Computed properties of Hf2Mo2SeTe7 (Pm)

This crystal was built from W2Mo2SeTe7 (Pm; itself made from MoTe2 by substitution) by replacing W by Hf.

How was it computed?
rev-vdW-DF2: plane-wave DFT (VASP), gave the structure
r2SCAN: meta-GGA DFT (GPAW), at the rev-vdW-DF2 geometry

Computing times, on virtual CPUs of a shared server
Method | k-points | One run
rev-vdW-DF2 (VASP) | 5×9×2 | not given
r2SCAN (GPAW) | 5×9×2 | 4.8 min on 8 CPUs
One run is the wall time to compute the 12-atom cell from scratch, at fixed geometry with those k-points, plus any analysis of its bands, orbitals and charges, which differs between methods.

The density of states is a broadened average over interpolated bands, and can be 20% or more from the value at the Fermi level itself.

Where are the atoms?
Monoclinic, Pm (No. 6), with a = 6.356 Å, b = 3.663 Å, c = 13.897 Å, β = 90.2°
Se 1a (0.669, 0, 0.3732)
Mo 1b (0.165, 1/2, 0.7487), 1a (0.665, 0, 0.7495)
Te 1b (0.170, 1/2, 0.3915), 1b (0.834, 1/2, 0.8762), 1b (0.830, 1/2, 0.6216), 1b (0.165, 1/2, 0.1170), 1a (0.332, 0, 0.8761), 1a (0.332, 0, 0.6222), 1a (0.668, 0, 0.1132)
Hf 1b (0.831, 1/2, 0.2585), 1a (0.340, 0, 0.2524)

What does the calculation predict?
Property | Method and value
Formation energy (eV/atom) | rev-vdW-DF2 gives −0.498
Volume per atom (Å³) | rev-vdW-DF2 gives 26.96
Density of states within 0.4 eV of E_F (states/eV per atom) | rev-vdW-DF2 gives 0.36, r2SCAN gives 0.28

It has no band gap in rev-vdW-DF2, and the states at the Fermi level are mainly Hf d and Te p.